Relaxed structures: InBO3

Biaxial strain was applied to InBO3 in the (10-10) plane. Positive strain is tensile. The atoms and the rest of the lattice relaxed, so that the only stress is the imposed one.

InBO3 (R-3c), -1.5% biaxial strain in the (10-10) plane, relaxed in r2SCAN (VASP):
{"group": "C2/c", "cell": {"a": 8.508, "b": 4.777, "c": 5.807, "beta": 118.72}, "sites": [["B", "4e", 0, 0.2491, 0.75], ["In", "4d", 0.25, 0.25, 0.5], ["O", "4e", 0, 0.0384, 0.25], ["O", "8f", 0.1409, 0.391, 0.7501]]}

InBO3 (R-3c), -1.5% biaxial strain in the (10-10) plane, relaxed in PBEsol (VASP):
{"group": "C2/c", "cell": {"a": 8.52, "b": 4.783, "c": 5.79, "beta": 118.86}, "sites": [["B", "4e", 0, 0.2491, 0.75], ["In", "4d", 0.25, 0.25, 0.5], ["O", "4e", 0, 0.0389, 0.25], ["O", "8f", 0.1411, 0.3912, 0.7501]]}

InBO3 (R-3c), -3% biaxial strain in the (10-10) plane, relaxed in r2SCAN (VASP):
{"group": "C2/c", "cell": {"a": 8.62, "b": 4.705, "c": 5.735, "beta": 119.02}, "sites": [["B", "4e", 0, 0.2478, 0.75], ["In", "4d", 0.25, 0.25, 0.5], ["O", "4e", 0, 0.0432, 0.25], ["O", "8f", 0.1397, 0.3893, 0.7502]]}

InBO3 (R-3c), -3% biaxial strain in the (10-10) plane, relaxed in PBEsol (VASP):
{"group": "C2/c", "cell": {"a": 8.635, "b": 4.71, "c": 5.718, "beta": 119.16}, "sites": [["B", "4e", 0, 0.2478, 0.75], ["In", "4d", 0.25, 0.25, 0.5], ["O", "4e", 0, 0.0437, 0.25], ["O", "8f", 0.1399, 0.3895, 0.7501]]}

InBO3 (R-3c), -4.5% biaxial strain in the (10-10) plane, relaxed in r2SCAN (VASP):
{"group": "C2/c", "cell": {"a": 8.739, "b": 4.632, "c": 5.663, "beta": 119.34}, "sites": [["B", "4e", 0, 0.2461, 0.75], ["In", "4d", 0.25, 0.25, 0.5], ["O", "4e", 0, 0.0483, 0.25], ["O", "8f", 0.1384, 0.3871, 0.7502]]}

InBO3 (R-3c), -4.5% biaxial strain in the (10-10) plane, relaxed in PBEsol (VASP):
{"group": "C2/c", "cell": {"a": 8.756, "b": 4.638, "c": 5.646, "beta": 119.47}, "sites": [["B", "4e", 0, 0.2462, 0.75], ["In", "4d", 0.25, 0.25, 0.5], ["O", "4e", 0, 0.0489, 0.25], ["O", "8f", 0.1386, 0.3872, 0.7501]]}

InBO3 (R-3c), -4.5% biaxial strain in the (10-10) plane, other dimensions held, relaxed in r2SCAN (VASP):
{"group": "C2/c", "cell": {"a": 8.401, "b": 4.632, "c": 5.677, "beta": 119.56}, "sites": [["B", "4e", 0, 0.2486, 0.75], ["In", "4d", 0.25, 0.25, 0.5], ["O", "4e", 0, 0.0441, 0.25], ["O", "8f", 0.1412, 0.3908, 0.7483]]}

InBO3 (R-3c), -4.5% biaxial strain in the (10-10) plane, other dimensions held, relaxed in PBEsol (VASP):
{"group": "C2/c", "cell": {"a": 8.411, "b": 4.638, "c": 5.66, "beta": 119.69}, "sites": [["B", "4e", 0, 0.2488, 0.75], ["In", "4d", 0.25, 0.25, 0.5], ["O", "4e", 0, 0.0446, 0.25], ["O", "8f", 0.1414, 0.391, 0.7482]]}
